Relaxed structures: TiO

In TiO, every Ti atom was replaced by V, Zr or Hf. Each began in the structure of TiO, and the atoms and the lattice relaxed within its symmetry.

TiO (P-62m), relaxed in MS2 (VASP):
{"group": "P-62m", "cell": {"a": 4.987, "c": 2.871}, "sites": [["O", "3f", 0, 0.3955, 0], ["Ti", "1a", 0, 0, 0], ["Ti", "2d", "1/3", "2/3", 0.5]]}

VO (P-62m), spin-polarized, relaxed in r2SCAN (our DFT code):
{"group": "P-62m", "cell": {"a": 4.822, "c": 2.904}, "sites": [["O", "3f", 0, 0.3916, 0], ["V", "1a", 0, 0, 0], ["V", "2d", "1/3", "2/3", 0.5]]}

VO (P-62m), spin-polarized, relaxed in MS2 (VASP):
{"group": "P-62m", "cell": {"a": 4.869, "c": 2.888}, "sites": [["O", "3f", 0, 0.3926, 0], ["V", "1a", 0, 0, 0], ["V", "2d", "1/3", "2/3", 0.5]]}

ZrO (P-62m), relaxed in MS2 (VASP):
{"group": "P-62m", "cell": {"a": 5.274, "c": 3.189}, "sites": [["O", "3f", 0, 0.4062, 0], ["Zr", "1a", 0, 0, 0], ["Zr", "2d", "1/3", "2/3", 0.5]]}

HfO (P-62m), relaxed in MS2 (VASP):
{"group": "P-62m", "cell": {"a": 5.174, "c": 3.15}, "sites": [["Hf", "1a", 0, 0, 0], ["Hf", "2d", "1/3", "2/3", 0.5], ["O", "3f", 0, 0.408, 0]]}

ZrO (P-62m), held on the lattice of TiO, relaxed in r2SCAN (our DFT code):
{"group": "P-62m", "cell": {"a": 4.981, "c": 2.865}, "sites": [["O", "3f", 0, 0.4092, 0], ["Zr", "1a", 0, 0, 0], ["Zr", "2d", "1/3", "2/3", 0.5]]}

ZrO (P-62m), held on the lattice of TiO, relaxed in PBEsol (our DFT code):
{"group": "P-62m", "cell": {"a": 4.958, "c": 2.836}, "sites": [["O", "3f", 0, 0.4087, 0], ["Zr", "1a", 0, 0, 0], ["Zr", "2d", "1/3", "2/3", 0.5]]}

ZrO (P-62m), held on the lattice of TiO, relaxed in MS2 (VASP):
{"group": "P-62m", "cell": {"a": 4.987, "c": 2.871}, "sites": [["O", "3f", 0, 0.4092, 0], ["Zr", "1a", 0, 0, 0], ["Zr", "2d", "1/3", "2/3", 0.5]]}
